Computed properties of HfFeIr2 (P4/mmm)

This crystal was derived from NbFeIr2 (P4/mmm) by replacing Nb by Hf.

Our DFT code relaxed the cell in PBEsol, with our DFT code's soft PAW datasets, plane waves to 420 eV, Gaussian smearing of 0.1 eV. That geometry also served for r2SCAN+SOC (VASP) and mTASK (VASP). A copy was also relaxed with the machine-learned potential MACE-MPA-0.

Computing times, on virtual CPUs of a shared AMD EPYC server
Method | k-points | One run
PBEsol (our DFT code) | 10×10×11 | 45 s on 1 CPU
r2SCAN+SOC (VASP) | 10×10×11 | not given
mTASK (VASP) | 10×10×11 | not given
r2SCAN (VASP) | 10×10×11 | not given
HSE06 (our DFT code) | 8×8×9 | 37 s on 8 CPUs
RPA@PBEsol (VASP) | n/a | not given
MACE-MPA-0 | n/a | under 1 s on 1 CPU
PBEsol+DMFT (w2dynamics) | 16×16×16 | not given
One run is the wall time to compute the 4-atom cell from scratch, at fixed geometry with those k-points, plus any analysis of its bands, orbitals and charges, which differs between methods. The RPA's time for a cell covers about twenty starts of its program, on the primitive cell and several k-meshes, which count as one run. DMFT's k-points and times are for primitive cells, which can have fewer atoms, and one run covers its bands and all the iterations of its loop.

mTASK is a more strongly nonlocal form of the meta-GGA TASK, made for the gaps of low-dimensional materials. The density of states is a broadened average over interpolated bands, and can be 20% or more from the value at the Fermi level itself. Bulk HfFeIr2 was computed with parallel spins. At its relaxed geometry under PBEsol, the lower of two antiparallel starts ends within 15 meV per magnetic atom, so the true order is left open.

{"space_group": "P4/mmm (No. 123)", "abc_angstrom": [3.92, 3.92, 3.778], "angles": [90, 90, 90], "sites": [["Fe", "1c", 0.5, 0.5, 0], ["Hf", "1a", 0, 0, 0], ["Ir", "2e", 0, 0.5, 0.5]]}

Formation energy (eV/atom): PBEsol gives −0.538, MACE-MPA-0 gives −0.569
Spin moment per atom (μB): PBEsol gives 0.46, r2SCAN+SOC gives 0.67, mTASK gives 0.79
Volume per atom (Å³): PBEsol gives 14.52, MACE-MPA-0 gives 15.20
Bulk modulus (GPa): PBEsol gives 248, MACE-MPA-0 gives 212
Density of states at E_F (states/eV per atom): PBEsol gives 1.01, r2SCAN+SOC gives 1.01, mTASK gives 0.77
Shear modulus (GPa): PBEsol gives 122, MACE-MPA-0 gives 96

It has no band gap in PBEsol, and the states at the Fermi level are mainly Fe d and Ir d. Dynamical mean-field theory (PBEsol+DMFT in w2dynamics; U = 6.6 eV and J = 0.82 eV on Fe d) describes the paramagnet at 600 K. Such results depend on U and J. The paramagnet is a metal whose quasiparticles are damped, so its mass enhancement is rough. It has a mass enhancement of 2.9 and unscreened d moments of up to 1.7 μB.

At 0 K, PBEsol finds no imaginary vibration at the zone centre. The RPA's numerical error is about 5 meV per atom in a crystal with a clear gap and 15 in one without (40 in a magnetic metal), or at times three times that, so it doesn't resolve smaller differences. Its formation energies count from magnetic elements whose own energies can be 0.1 to 0.2 eV per atom off. In RPA@PBEsol (VASP), at the PBEsol geometry and so with some strain energy, this crystal's formation energy from the elements is −0.575 eV/atom.